Relaxed structures: Cd2Hg2Se3Te

In Cd2Hg2Se3Te, a fraction x of the Se atoms was replaced by S. Every composition used one cell of 8 atoms with 3 of these sites, and the atoms and the lattice relaxed.

Cd2Hg2Se3Te (Pm), relaxed in r2SCAN (our DFT code):
{"group": "Pm", "cell": {"a": 7.233, "b": 4.434, "c": 7.652, "beta": 90.04}, "sites": [["Cd", "1a", 0.9948, 0, 0.6656], ["Cd", "1b", 0.0238, 0.5, 0.1639], ["Hg", "1a", 0.4925, 0, 0.3467], ["Hg", "1b", 0.4901, 0.5, 0.8247], ["Se", "1a", 0.1219, 0, 0.3365], ["Se", "1a", 0.6243, 0, 0.6708], ["Se", "1b", 0.1185, 0.5, 0.8259], ["Te", "1b", 0.6306, 0.5, 0.1661]]}

Cd2Hg2Se3Te (Pm), relaxed in PBEsol+D3(BJ) (GPAW):
{"group": "Pm", "cell": {"a": 7.107, "b": 4.334, "c": 7.509, "beta": 90.01}, "sites": [["Cd", "1a", 0.9947, 0, 0.3338], ["Cd", "1b", 0.0233, 0.5, 0.8362], ["Hg", "1a", 0.4913, 0, 0.6535], ["Hg", "1b", 0.489, 0.5, 0.1757], ["Se", "1a", 0.1212, 0, 0.6627], ["Se", "1a", 0.626, 0, 0.3295], ["Se", "1b", 0.1181, 0.5, 0.1736], ["Te", "1b", 0.6329, 0.5, 0.835]]}

Cd2Hg2Se3Te (Pm), relaxed in vdW-DF2 (VASP):
{"group": "Pm", "cell": {"a": 7.592, "b": 4.61, "c": 7.984, "beta": 90.02}, "sites": [["Cd", "1a", 0.9952, 0, 0.6656], ["Cd", "1b", 0.0214, 0.5, 0.1638], ["Hg", "1a", 0.4906, 0, 0.3471], ["Hg", "1b", 0.4891, 0.5, 0.8247], ["Se", "1a", 0.1209, 0, 0.3365], ["Se", "1a", 0.6284, 0, 0.6699], ["Se", "1b", 0.1179, 0.5, 0.8268], ["Te", "1b", 0.6329, 0.5, 0.1655]]}

Cd2Hg2Se3Te (Pm), relaxed in LDA (CP2K):
{"group": "Pm", "cell": {"a": 7.138, "b": 4.351, "c": 7.541, "beta": 90.02}, "sites": [["Cd", "1a", 0.9948, 0, 0.3339], ["Cd", "1b", 0.0222, 0.5, 0.8356], ["Hg", "1a", 0.4915, 0, 0.6519], ["Hg", "1b", 0.4892, 0.5, 0.1778], ["Se", "1a", 0.1231, 0, 0.6626], ["Se", "1a", 0.6252, 0, 0.3296], ["Se", "1b", 0.1197, 0.5, 0.1731], ["Te", "1b", 0.6308, 0.5, 0.8355]]}

Cd2Hg2Se2STe (Pm), relaxed in PBEsol (our DFT code):
{"group": "Pm", "cell": {"a": 7.104, "b": 4.334, "c": 7.523, "beta": 90.02}, "sites": [["Cd", "1a", 0.0002, 0, 0.674], ["Cd", "1b", 0.0287, 0.5, 0.1548], ["Hg", "1a", 0.4965, 0, 0.349], ["Hg", "1b", 0.4741, 0.5, 0.8232], ["S", "1b", 0.1157, 0.5, 0.8251], ["Se", "1a", 0.1232, 0, 0.3382], ["Se", "1a", 0.625, 0, 0.6751], ["Te", "1b", 0.6331, 0.5, 0.1606]]}

Cd2Hg2Se2STe (Pm), relaxed in PBEsol+D3(BJ) (GPAW):
{"group": "Pm", "cell": {"a": 7.038, "b": 4.284, "c": 7.433, "beta": 90.03}, "sites": [["Cd", "1a", 0, 0, 0.6737], ["Cd", "1b", 0.0292, 0.5, 0.1543], ["Hg", "1a", 0.4962, 0, 0.3491], ["Hg", "1b", 0.4725, 0.5, 0.8238], ["S", "1b", 0.114, 0.5, 0.8242], ["Se", "1a", 0.1224, 0, 0.3381], ["Se", "1a", 0.6268, 0, 0.6763], ["Te", "1b", 0.6353, 0.5, 0.1605]]}

Cd2Hg2Se2STe (Pm), relaxed in vdW-DF2 (VASP):
{"group": "Pm", "cell": {"a": 7.513, "b": 4.549, "c": 7.894, "beta": 90.1}, "sites": [["Cd", "1a", 0.0004, 0, 0.6732], ["Cd", "1b", 0.0266, 0.5, 0.154], ["Hg", "1a", 0.4949, 0, 0.3493], ["Hg", "1b", 0.4741, 0.5, 0.8246], ["S", "1b", 0.1146, 0.5, 0.8252], ["Se", "1a", 0.122, 0, 0.3371], ["Se", "1a", 0.6289, 0, 0.6751], ["Te", "1b", 0.635, 0.5, 0.1614]]}

Cd2Hg2Se2STe (Pm), relaxed in LDA (CP2K):
{"group": "Pm", "cell": {"a": 7.067, "b": 4.304, "c": 7.469, "beta": 90.01}, "sites": [["Cd", "1a", 0.9996, 0, 0.3269], ["Cd", "1b", 0.0277, 0.5, 0.844], ["Hg", "1a", 0.4967, 0, 0.6498], ["Hg", "1b", 0.4733, 0.5, 0.1784], ["S", "1b", 0.1161, 0.5, 0.1748], ["Se", "1a", 0.1246, 0, 0.6617], ["Se", "1a", 0.6254, 0, 0.3243], ["Te", "1b", 0.6331, 0.5, 0.8401]]}

Cd2Hg2SeS2Te (Pm), relaxed in r2SCAN (our DFT code):
{"group": "Pm", "cell": {"a": 7.08, "b": 4.346, "c": 7.488, "beta": 90.09}, "sites": [["Cd", "1a", 0.9862, 0, 0.3418], ["Cd", "1b", 0.0329, 0.5, 0.8275], ["Hg", "1a", 0.4825, 0, 0.6459], ["Hg", "1b", 0.4993, 0.5, 0.1835], ["S", "1a", 0.1202, 0, 0.6616], ["S", "1a", 0.6239, 0, 0.3321], ["Se", "1b", 0.1197, 0.5, 0.1756], ["Te", "1b", 0.6319, 0.5, 0.8321]]}

Cd2Hg2SeS2Te (Pm), relaxed in PBEsol (our DFT code):
{"group": "Pm", "cell": {"a": 7.027, "b": 4.291, "c": 7.443, "beta": 90.11}, "sites": [["Cd", "1a", 0.9864, 0, 0.3412], ["Cd", "1b", 0.0319, 0.5, 0.8263], ["Hg", "1a", 0.4822, 0, 0.6454], ["Hg", "1b", 0.4989, 0.5, 0.1857], ["S", "1a", 0.1209, 0, 0.6601], ["S", "1a", 0.6242, 0, 0.3334], ["Se", "1b", 0.1201, 0.5, 0.1737], ["Te", "1b", 0.632, 0.5, 0.8342]]}

Cd2Hg2S3Te (Pm), relaxed in PBEsol (our DFT code):
{"group": "Pm", "cell": {"a": 6.953, "b": 4.242, "c": 7.367, "beta": 90.13}, "sites": [["Cd", "1a", 0.9918, 0, 0.3335], ["Cd", "1b", 0.0379, 0.5, 0.8362], ["Hg", "1a", 0.4862, 0, 0.6431], ["Hg", "1b", 0.4832, 0.5, 0.1855], ["S", "1a", 0.1216, 0, 0.6597], ["S", "1a", 0.6246, 0, 0.3282], ["S", "1b", 0.1167, 0.5, 0.176], ["Te", "1b", 0.6344, 0.5, 0.8379]]}

Cd2Hg2S3Te (Pm), relaxed in PBEsol+D3(BJ) (GPAW):
{"group": "Pm", "cell": {"a": 6.895, "b": 4.195, "c": 7.281, "beta": 90.15}, "sites": [["Cd", "1a", 0.9915, 0, 0.3333], ["Cd", "1b", 0.0387, 0.5, 0.8364], ["Hg", "1a", 0.4857, 0, 0.6436], ["Hg", "1b", 0.4818, 0.5, 0.1851], ["S", "1a", 0.1204, 0, 0.6597], ["S", "1a", 0.6263, 0, 0.3274], ["S", "1b", 0.1153, 0.5, 0.1764], ["Te", "1b", 0.6369, 0.5, 0.8382]]}
